Relaxed structures: C20H16Cl4Cu4N4

In C20H16Cl4Cu4N4, every N atom was replaced by P or As. Each began in the structure of C20H16Cl4Cu4N4, and the atoms and the lattice relaxed within its symmetry.

C20H16Cl4Cu4N4 (P-1), relaxed in r2SCAN+D3(BJ) (doubtful: two programs disagree under rVV10):
{"group": "P-1", "cell": {"a": 7.188, "b": 9.293, "c": 9.402, "alpha": 62.93, "beta": 73.3, "gamma": 85.81}, "sites": [["C", "2i", 0.0105, 0.7962, 0.6716], ["C", "2i", 0.0115, 0.0936, 0.264], ["C", "2i", 0.0816, 0.3577, 0.2289], ["C", "2i", 0.1252, 0.1424, 0.1011], ["C", "2i", 0.1921, 0.3981, 0.066], ["C", "2i", 0.291, 0.6815, 0.9961], ["C", "2i", 0.2918, 0.5593, 0.9493], ["C", "2i", 0.3899, 0.8295, 0.8807], ["C", "2i", 0.48, 0.7268, 0.6815], ["C", "2i", 0.4858, 0.8528, 0.7205], ["Cl", "2i", 0.1405, 0.3236, 0.6482], ["Cl", "2i", 0.3913, 0.7854, 0.2823], ["Cu", "2i", 0.3204, 0.5408, 0.4735], ["Cu", "2i", 0.367, 0.3892, 0.7587], ["H", "2i", 0.0588, 0.0273, 0.6642], ["H", "2i", 0.0643, 0.4446, 0.2778], ["H", "2i", 0.1001, 0.8274, 0.5459], ["H", "2i", 0.1464, 0.0609, 0.045], ["H", "2i", 0.215, 0.6619, 0.1213], ["H", "2i", 0.3937, 0.9249, 0.9157], ["H", "2i", 0.4348, 0.0333, 0.3725], ["H", "2i", 0.4472, 0.2602, 0.4422], ["N", "2i", 0.2127, 0.2905, 0.0042], ["N", "2i", 0.3862, 0.5824, 0.7925]]}

C20H16Cl4Cu4N4 (P-1), relaxed in rVV10 (doubtful: two programs disagree under rVV10):
{"group": "P-1", "cell": {"a": 7.253, "b": 9.327, "c": 9.473, "alpha": 62.62, "beta": 73.22, "gamma": 85.67}, "sites": [["C", "2i", 0.0108, 0.0916, 0.2667], ["C", "2i", 0.0119, 0.7978, 0.6694], ["C", "2i", 0.0801, 0.3568, 0.2307], ["C", "2i", 0.1255, 0.1405, 0.104], ["C", "2i", 0.1916, 0.398, 0.0678], ["C", "2i", 0.2869, 0.6835, 0.9972], ["C", "2i", 0.2906, 0.5604, 0.951], ["C", "2i", 0.385, 0.8328, 0.8817], ["C", "2i", 0.4806, 0.7301, 0.6827], ["C", "2i", 0.4833, 0.8568, 0.7217], ["Cl", "2i", 0.1393, 0.3159, 0.651], ["Cl", "2i", 0.3847, 0.7884, 0.2839], ["Cu", "2i", 0.3091, 0.5403, 0.4744], ["Cu", "2i", 0.3728, 0.3889, 0.7599], ["H", "2i", 0.0595, 0.03, 0.6613], ["H", "2i", 0.0621, 0.444, 0.2794], ["H", "2i", 0.1019, 0.8295, 0.5436], ["H", "2i", 0.1473, 0.0585, 0.0484], ["H", "2i", 0.209, 0.6638, 0.1222], ["H", "2i", 0.3861, 0.929, 0.9163], ["H", "2i", 0.438, 0.0282, 0.3712], ["H", "2i", 0.4444, 0.2564, 0.4408], ["N", "2i", 0.2135, 0.2895, 0.0066], ["N", "2i", 0.3873, 0.5845, 0.794]]}

C20H16Cl4Cu4N4 (P-1), relaxed in HSE06+D3(BJ):
{"group": "P-1", "cell": {"a": 7.283, "b": 9.254, "c": 9.36, "alpha": 63.84, "beta": 73.48, "gamma": 86.64}, "sites": [["C", "2i", 0.0088, 0.7935, 0.6733], ["C", "2i", 0.0109, 0.0941, 0.2644], ["C", "2i", 0.0829, 0.3593, 0.226], ["C", "2i", 0.1225, 0.1401, 0.1023], ["C", "2i", 0.1913, 0.3964, 0.0642], ["C", "2i", 0.2911, 0.6798, 0.9944], ["C", "2i", 0.2915, 0.557, 0.9473], ["C", "2i", 0.3901, 0.8268, 0.8801], ["C", "2i", 0.4785, 0.7213, 0.6822], ["C", "2i", 0.4855, 0.8483, 0.7209], ["Cl", "2i", 0.1367, 0.3201, 0.6449], ["Cl", "2i", 0.3918, 0.7861, 0.2877], ["Cu", "2i", 0.2881, 0.5466, 0.4689], ["Cu", "2i", 0.3673, 0.381, 0.756], ["H", "2i", 0.0592, 0.0264, 0.6627], ["H", "2i", 0.0667, 0.4483, 0.2731], ["H", "2i", 0.0962, 0.8226, 0.5479], ["H", "2i", 0.142, 0.0563, 0.048], ["H", "2i", 0.2154, 0.6619, 0.1189], ["H", "2i", 0.3941, 0.9228, 0.9154], ["H", "2i", 0.435, 0.0385, 0.3714], ["H", "2i", 0.4491, 0.2666, 0.4412], ["N", "2i", 0.2097, 0.2867, 0.005], ["N", "2i", 0.3848, 0.5787, 0.792]]}

C20H16Cl4Cu4P4 (P-1), relaxed in rVV10:
{"group": "P-1", "cell": {"a": 7.524, "b": 9.527, "c": 9.83, "alpha": 62.75, "beta": 75.52, "gamma": 87.43}, "sites": [["C", "2i", 0.0113, 0.76, 0.6656], ["C", "2i", 0.0221, 0.8935, 0.6891], ["C", "2i", 0.0713, 0.1008, 0.1722], ["C", "2i", 0.089, 0.3833, 0.2205], ["C", "2i", 0.1934, 0.4113, 0.0693], ["C", "2i", 0.2918, 0.5664, 0.9493], ["C", "2i", 0.2996, 0.6954, 0.9806], ["C", "2i", 0.3933, 0.8431, 0.8715], ["C", "2i", 0.4924, 0.8806, 0.7163], ["C", "2i", 0.493, 0.2254, 0.3462], ["Cl", "2i", 0.1588, 0.3028, 0.6303], ["Cl", "2i", 0.3651, 0.7768, 0.2928], ["Cu", "2i", 0.3047, 0.5316, 0.4687], ["Cu", "2i", 0.3667, 0.355, 0.756], ["H", "2i", 0.0591, 0.9921, 0.1627], ["H", "2i", 0.0808, 0.4794, 0.253], ["H", "2i", 0.0871, 0.7672, 0.5521], ["H", "2i", 0.1076, 0.9988, 0.5941], ["H", "2i", 0.2308, 0.6812, 0.0985], ["H", "2i", 0.3903, 0.9341, 0.91], ["H", "2i", 0.4124, 0.1907, 0.4671], ["H", "2i", 0.4368, 0.0013, 0.3578], ["P", "2i", 0.213, 0.2583, 0.014], ["P", "2i", 0.4003, 0.5851, 0.7598]]}

C20H16Cl4Cu4P4 (P-1), relaxed in HSE06+D3(BJ):
{"group": "P-1", "cell": {"a": 7.47, "b": 9.48, "c": 9.664, "alpha": 63.36, "beta": 76.44, "gamma": 88.19}, "sites": [["C", "2i", 0.0114, 0.7575, 0.6702], ["C", "2i", 0.0202, 0.8916, 0.6927], ["C", "2i", 0.0741, 0.1013, 0.1696], ["C", "2i", 0.088, 0.3843, 0.2162], ["C", "2i", 0.1935, 0.4093, 0.0668], ["C", "2i", 0.2929, 0.563, 0.9469], ["C", "2i", 0.3005, 0.6918, 0.9785], ["C", "2i", 0.3938, 0.8379, 0.87], ["C", "2i", 0.4925, 0.8737, 0.7157], ["C", "2i", 0.4934, 0.2335, 0.3458], ["Cl", "2i", 0.1538, 0.3078, 0.6275], ["Cl", "2i", 0.3709, 0.7776, 0.2951], ["Cu", "2i", 0.2876, 0.5373, 0.4661], ["Cu", "2i", 0.3665, 0.3482, 0.7549], ["H", "2i", 0.0631, 0.9921, 0.1609], ["H", "2i", 0.0785, 0.4813, 0.2473], ["H", "2i", 0.088, 0.7632, 0.5576], ["H", "2i", 0.1047, 0.9961, 0.5978], ["H", "2i", 0.2314, 0.6789, 0.0959], ["H", "2i", 0.3907, 0.9292, 0.9085], ["H", "2i", 0.4134, 0.2002, 0.4664], ["H", "2i", 0.4371, 0.0091, 0.3584], ["P", "2i", 0.2134, 0.2566, 0.0127], ["P", "2i", 0.4019, 0.5788, 0.7597]]}

C20H16Cl4Cu4As4 (P-1), relaxed in rVV10 (doubtful: two programs disagree under rVV10):
{"group": "P-1", "cell": {"a": 7.63, "b": 9.558, "c": 9.775, "alpha": 116.48, "beta": 92.19, "gamma": 100.69}, "sites": [["As", "2i", 0.2226, 0.9913, 0.2303], ["As", "2i", 0.419, 0.2624, 0.5761], ["C", "2i", 0.02, 0.3217, 0.7746], ["C", "2i", 0.0313, 0.3075, 0.9113], ["C", "2i", 0.0612, 0.8219, 0.0716], ["C", "2i", 0.0802, 0.7935, 0.3667], ["C", "2i", 0.1918, 0.9411, 0.3959], ["C", "2i", 0.2896, 0.0578, 0.5484], ["C", "2i", 0.2966, 0.0225, 0.6731], ["C", "2i", 0.3872, 0.1237, 0.822], ["C", "2i", 0.4785, 0.6443, 0.2179], ["C", "2i", 0.4925, 0.2799, 0.8734], ["Cl", "2i", 0.1568, 0.3984, 0.3164], ["Cl", "2i", 0.3472, 0.7009, 0.7755], ["Cu", "2i", 0.3121, 0.4852, 0.5483], ["Cu", "2i", 0.3819, 0.2567, 0.3121], ["H", "2i", 0.048, 0.8224, 0.9604], ["H", "2i", 0.0667, 0.7642, 0.4624], ["H", "2i", 0.0978, 0.4314, 0.7779], ["H", "2i", 0.1184, 0.4062, 0.0124], ["H", "2i", 0.2261, 0.9034, 0.6538], ["H", "2i", 0.3763, 0.0765, 0.9053], ["H", "2i", 0.3936, 0.5241, 0.1728], ["H", "2i", 0.4428, 0.6567, 0.0069]]}

C20H16Cl4Cu4As4 (P-1), relaxed in HSE06+D3(BJ):
{"group": "P-1", "cell": {"a": 7.562, "b": 9.437, "c": 9.671, "alpha": 115.96, "beta": 92.13, "gamma": 100.49}, "sites": [["As", "2i", 0.2209, 0.9914, 0.2344], ["As", "2i", 0.4141, 0.259, 0.5733], ["C", "2i", 0.0177, 0.3213, 0.7687], ["C", "2i", 0.029, 0.306, 0.9052], ["C", "2i", 0.0636, 0.8239, 0.0776], ["C", "2i", 0.0823, 0.7932, 0.3714], ["C", "2i", 0.1924, 0.9402, 0.3979], ["C", "2i", 0.291, 0.0576, 0.5497], ["C", "2i", 0.299, 0.0225, 0.675], ["C", "2i", 0.3902, 0.1247, 0.8223], ["C", "2i", 0.4812, 0.646, 0.2248], ["C", "2i", 0.4937, 0.2803, 0.8697], ["Cl", "2i", 0.1552, 0.3934, 0.314], ["Cl", "2i", 0.3538, 0.6993, 0.7761], ["Cu", "2i", 0.2964, 0.4894, 0.5487], ["Cu", "2i", 0.3824, 0.2569, 0.3188], ["H", "2i", 0.0501, 0.8247, 0.9662], ["H", "2i", 0.0702, 0.7639, 0.4678], ["H", "2i", 0.0949, 0.4312, 0.7716], ["H", "2i", 0.1158, 0.404, 0.0058], ["H", "2i", 0.2297, 0.9037, 0.6578], ["H", "2i", 0.3816, 0.0788, 0.9073], ["H", "2i", 0.3979, 0.5256, 0.1824], ["H", "2i", 0.4403, 0.6549, 0.0116]]}
